Relaxed structures: SrPS4

Films of SrPS4 were cut with (001), (010) or (110) faces. Each has the bulk's composition, and bare surfaces. Indices refer to the conventional cell of the ordered crystal (P-1). The in-plane lattice was held at the bulk's, and all atoms relaxed.

SrPS4 (P-1), relaxed in HSE06:
{"group": "P-1", "cell": {"a": 6.457, "b": 7.378, "c": 7.599, "alpha": 95.44, "beta": 93.18, "gamma": 115.93}, "sites": [["P", "2i", 0.4336, 0.2192, 0.2432], ["S", "2i", 0.2364, 0.9804, 0.3642], ["S", "2i", 0.2476, 0.3121, 0.0888], ["S", "2i", 0.2915, 0.5605, 0.6021], ["S", "2i", 0.3633, 0.8764, 0.9216], ["Sr", "2i", 0.4553, 0.2569, 0.7216]]}

SrPS4 (P-1), relaxed in r2SCAN:
{"group": "P-1", "cell": {"a": 6.269, "b": 7.098, "c": 7.648, "alpha": 81.7, "beta": 86.62, "gamma": 66.12}, "sites": [["P", "2i", 0.2109, 0.2163, 0.7548], ["S", "2i", 0.0766, 0.6832, 0.0966], ["S", "2i", 0.255, 0.9611, 0.6437], ["S", "2i", 0.2782, 0.4359, 0.5928], ["S", "2i", 0.4889, 0.8695, 0.0792], ["Sr", "2i", 0.1742, 0.2411, 0.2797]]}

SrPS4 (P-1), relaxed in r2SCAN+rVV10:
{"group": "P-1", "cell": {"a": 6.188, "b": 6.98, "c": 7.586, "alpha": 81.81, "beta": 86.6, "gamma": 66.56}, "sites": [["P", "2i", 0.209, 0.2168, 0.7543], ["S", "2i", 0.0829, 0.6812, 0.0974], ["S", "2i", 0.2561, 0.9547, 0.645], ["S", "2i", 0.2805, 0.4377, 0.59], ["S", "2i", 0.4899, 0.8658, 0.078], ["Sr", "2i", 0.1706, 0.2361, 0.2792]]}

The (001) surface of SrPS4 (P-1), 14.9 Å film, relaxed in HSE06:
24
Lattice="7.3893 -0.1403 0 -2.7202 5.8522 0 0 0 26.5975" pbc="T T F"
S 1.767 4.258 6.214
S -1.557 4.112 6.981
P 0.329 4.4 7.588
Sr 6.167 0.304 7.733
S 0.813 2.604 8.755
S 3.35 0.088 8.866
S -0.89 2.665 9.986
S 4.015 5.015 10.435
P 6.815 0.935 11.387
Sr 1.228 4.511 11.611
S 1.195 1.384 12.29
S 5.191 1.359 12.492
S 3.102 4.083 14.106
S -0.291 4.199 14.308
Sr -0.325 1.072 14.987
P 1.478 4.508 15.21
S 4.278 0.428 16.162
S 1.793 2.918 16.612
S -2.446 5.495 17.731
S 0.091 2.979 17.842
Sr 2.126 5.138 18.865
P 0.574 1.183 19.01
S 2.46 1.471 19.616
S 6.526 1.185 20.384

The (001) surface of SrPS4 (P-1), 14.9 Å film, relaxed in PBEsol:
24
Lattice="6.9999 0.0004 0 -2.4689 5.6011 0 0 0 26.5975" pbc="T T F"
S 1.872 4.115 6.259
S -1.478 3.908 7.001
P 0.413 4.276 7.612
Sr 5.873 0.543 7.748
S 3.105 0.274 8.841
S 0.904 2.546 8.855
S -0.849 2.657 10.039
S 3.855 4.891 10.44
P 6.473 1.043 11.422
Sr 1.087 4.523 11.63
S 1.291 1.357 12.26
S 4.898 1.498 12.598
S 3.062 3.911 14
S -0.33 4.051 14.338
Sr -0.127 0.885 14.968
P 1.487 4.365 15.176
S 4.105 0.517 16.158
S 1.809 2.75 16.558
S 0.056 2.862 17.742
S -2.145 5.134 17.757
Sr 2.087 4.865 18.849
P 0.547 1.132 18.985
S 2.439 1.5 19.596
S 6.088 1.294 20.338

The (001) surface of SrPS4 (P-1), 14.9 Å film, relaxed in r2SCAN:
24
Lattice="7.1005 -0.0216 0 -2.522 5.7392 0 0 0 26.5975" pbc="T T F"
S 1.846 4.201 6.188
S -1.492 4.029 6.908
P 0.389 4.367 7.537
Sr 5.969 0.479 7.683
S 3.15 0.211 8.776
S 0.876 2.613 8.77
S -0.848 2.675 9.993
S 3.914 5.022 10.424
P 6.571 1.042 11.388
Sr 1.096 4.614 11.61
S 1.277 1.378 12.235
S 4.993 1.486 12.55
S 3.064 4.023 14.048
S -0.32 4.153 14.363
Sr -0.139 0.916 14.988
P 1.487 4.467 15.21
S 4.143 0.487 16.173
S 1.805 2.856 16.605
S 0.081 2.917 17.827
S -2.193 5.319 17.822
Sr 2.088 5.03 18.915
P 0.568 1.163 19.061
S 2.449 1.502 19.689
S 6.211 1.308 20.409

The (001) surface of SrPS4 (P-1), 14.9 Å film, relaxed in r2SCAN+rVV10:
24
Lattice="6.985 0.001 0 -2.4629 5.6712 0 0 0 26.5975" pbc="T T F"
S 1.863 4.13 6.218
S -1.477 3.942 6.931
P 0.403 4.308 7.559
Sr 5.879 0.527 7.687
S 3.078 0.241 8.774
S 0.889 2.588 8.823
S -0.852 2.662 10.018
S 3.852 4.971 10.43
P 6.456 1.051 11.403
Sr 1.051 4.591 11.615
S 1.289 1.37 12.23
S 4.892 1.502 12.58
S 3.052 3.975 14.017
S -0.33 4.106 14.368
Sr -0.092 0.885 14.983
P 1.488 4.426 15.194
S 4.092 0.506 16.168
S 1.811 2.814 16.58
S 0.07 2.888 17.774
S -2.12 5.235 17.824
Sr 2.065 4.95 18.91
P 0.556 1.168 19.039
S 2.436 1.534 19.666
S 6.081 1.347 20.379

The (010) surface of SrPS4 (P-1), 12.7 Å film, relaxed in HSE06:
24
Lattice="6.4524 0.0562 0 -0.4776 7.5832 0 0 0 24.9162" pbc="T T F"
S 5.27 4.068 6.664
S 3.926 1.092 7.47
P 5.011 2.653 8.024
S 0.616 1.844 8.347
Sr 4.51 6.139 8.656
S 1.419 5.726 8.86
S 4.563 3.418 9.881
S 0.116 0.751 10.063
P 1.163 6.872 10.493
Sr 1.544 3.334 10.861
S 3.272 0.195 11.192
S 0.079 5.906 11.888
S 3.451 4.346 13.028
S 0.736 2.474 13.724
Sr 1.986 6.918 14.056
P 2.367 3.38 14.423
S 3.892 1.917 14.854
S 5.419 6.89 15.035
S 2.111 4.526 16.057
Sr 5.473 4.169 16.26
S 3.392 0.824 16.569
P 5.449 0.072 16.892
S 0.082 1.576 17.446
S 4.712 6.241 18.252

The (010) surface of SrPS4 (P-1), 12.7 Å film, relaxed in PBEsol:
24
Lattice="6.1211 0.0011 0 -0.5184 7.516 0 0 0 24.9162" pbc="T T F"
S 4.827 4.021 6.729
S 3.645 0.983 7.65
P 4.709 2.601 8.111
S 0.694 1.978 8.29
S 1.333 5.652 8.813
Sr 4.35 6.054 8.811
S 0.283 0.859 10.027
S 4.328 3.336 10.018
P 1.197 6.818 10.465
Sr 1.339 3.449 10.884
S 2.91 7.457 11.249
S -0.044 5.977 11.839
S 3.305 4.148 13.077
S 0.351 2.669 13.667
Sr 1.922 6.676 14.033
P 2.064 3.308 14.451
S 3.496 1.75 14.889
S 5.054 6.791 14.898
Sr 5.032 4.073 16.105
S 1.928 4.473 16.104
S 3.085 0.632 16.626
P 5.192 0.01 16.806
S 0.135 1.627 17.266
S 4.555 6.105 18.187

The (010) surface of SrPS4 (P-1), 12.7 Å film, relaxed in r2SCAN:
24
Lattice="6.2689 0.0317 0 -0.4933 7.6302 0 0 0 24.9162" pbc="T T F"
S 5.041 4.1 6.667
S 3.823 1.069 7.511
P 4.859 2.675 8.029
S 0.695 1.967 8.301
Sr 4.45 6.188 8.73
S 1.377 5.784 8.809
S 4.43 3.423 9.914
S 0.251 0.851 10.027
P 1.206 6.93 10.462
Sr 1.405 3.474 10.859
S 3.392 0.022 11.212
S 0.017 6.043 11.84
S 3.373 4.256 13.076
S 0.492 2.647 13.704
Sr 1.985 6.825 14.057
P 2.185 3.369 14.454
S 3.633 1.818 14.889
S 5.229 6.908 15.002
S 2.014 4.515 16.107
Sr 5.209 4.143 16.186
S 3.189 0.702 16.616
P 4.8 7.656 16.888
S 0.06 1.6 17.405
S 4.618 6.231 18.25

The (010) surface of SrPS4 (P-1), 12.7 Å film, relaxed in r2SCAN+rVV10:
24
Lattice="6.186 0.0275 0 -0.4915 7.5722 0 0 0 24.9162" pbc="T T F"
S 4.936 4.075 6.679
S 3.729 1.045 7.538
P 4.771 2.653 8.045
S 0.684 1.954 8.303
S 1.345 5.731 8.822
Sr 4.382 6.14 8.753
S 4.359 3.392 9.939
S 0.232 0.855 10.038
P 1.179 6.88 10.476
Sr 1.382 3.447 10.872
S 3.363 0.03 11.227
S -0.015 5.996 11.851
S 3.354 4.223 13.065
S 0.468 2.616 13.69
Sr 1.957 6.772 14.044
P 2.16 3.338 14.441
S 3.599 1.792 14.878
S 5.166 6.854 14.977
S 1.994 4.487 16.094
Sr 5.143 4.106 16.163
S 3.146 0.692 16.613
P 4.754 7.594 16.871
S 0.101 1.601 17.378
S 4.589 6.171 18.237

The (110) surface of SrPS4 (P-1), 10.8 Å film, relaxed in HSE06:
24
Lattice="7.598 -0.0287 0 -0.6724 7.347 0 0 0 21.5197" pbc="T T F"
S 0.298 1.478 6.35
S 2.026 6.488 6.358
S 4.071 3.127 6.649
S 6.201 5.308 7.034
P 1.483 0.302 7.451
Sr 5.07 0.473 7.79
Sr 1.363 3.829 8.004
P 4.974 4.003 8.221
S -0.451 6.349 8.61
S 2.336 1.15 9.076
S 6.187 2.842 9.314
S 3.794 5.153 9.374
S 1.628 3.675 12.146
S 6.834 5.957 12.206
S 3.758 0.33 12.444
S 5.873 2.478 12.91
P 0.448 4.825 13.299
Sr 4.059 4.998 13.516
Sr 1.025 1.007 13.73
P 4.611 1.178 14.069
S 6.819 3.491 14.486
S 1.351 5.7 14.87
S 5.797 0.002 15.17
S 3.396 2.339 15.162

The (110) surface of SrPS4 (P-1), 10.8 Å film, relaxed in PBEsol:
24
Lattice="7.5338 -0.0001 0 -0.6397 7.1762 0 0 0 21.5197" pbc="T T F"
S 0.386 1.48 6.53
S 2.093 6.22 6.568
S 4.006 3.003 6.877
S 6.191 5.131 7.201
P 1.53 0.26 7.629
Sr 5.07 0.392 7.958
Sr 1.384 3.713 8.356
P 4.979 3.85 8.431
S -0.41 6.173 8.798
S 2.381 1.041 9.311
S 6.199 2.667 9.503
S 3.851 5.031 9.633
S 1.558 3.614 11.886
S 6.744 5.978 12.016
S 3.668 0.428 12.209
S 5.819 2.472 12.722
P 0.43 4.795 13.089
Sr 4.025 4.932 13.164
Sr 0.979 1.077 13.561
P 4.518 1.209 13.891
S 6.752 3.514 14.319
S 1.403 5.642 14.643
S 3.316 2.425 14.952
S 5.023 7.165 14.989

The (110) surface of SrPS4 (P-1), 10.8 Å film, relaxed in r2SCAN:
24
Lattice="7.646 -0.0027 0 -0.6517 7.2957 0 0 0 21.5197" pbc="T T F"
S 0.371 1.534 6.474
S 2.062 6.404 6.517
S 4.046 3.115 6.828
S 6.228 5.281 7.144
P 1.503 0.312 7.573
Sr 5.086 0.458 7.924
Sr 1.375 3.821 8.295
P 5.017 3.974 8.366
S -0.464 6.324 8.719
S 2.346 1.1 9.245
S 6.238 2.796 9.432
S 3.885 5.139 9.571
S 1.601 3.647 11.949
S 6.894 5.988 12.087
S 3.792 0.391 12.275
S 5.951 2.463 12.801
P 0.47 4.813 13.154
Sr 4.111 4.965 13.225
Sr 1.052 1.033 13.595
P 4.635 1.179 13.947
S 6.905 3.504 14.375
S 1.44 5.672 14.692
S 3.424 2.383 15.002
S 5.115 7.253 15.046

The (110) surface of SrPS4 (P-1), 10.8 Å film, relaxed in r2SCAN+rVV10:
24
Lattice="7.588 0.0091 0 -0.6354 7.2269 0 0 0 21.5197" pbc="T T F"
S 0.374 1.553 6.525
S 2.067 6.337 6.565
S 4.005 3.096 6.883
S 6.202 5.234 7.188
P 1.501 0.323 7.62
Sr 5.062 0.462 7.959
Sr 1.37 3.801 8.392
P 4.989 3.943 8.418
S -0.451 6.276 8.767
S 2.342 1.089 9.306
S 6.202 2.763 9.491
S 3.878 5.122 9.634
S 1.581 3.592 11.886
S 6.845 5.96 12.029
S 3.752 0.397 12.214
S 5.91 2.437 12.753
P 0.469 4.77 13.101
Sr 4.089 4.913 13.127
Sr 1.032 1.025 13.561
P 4.593 1.163 13.9
S 6.845 3.489 14.331
S 1.454 5.617 14.637
S 3.392 2.377 14.954
S 5.085 7.16 14.994
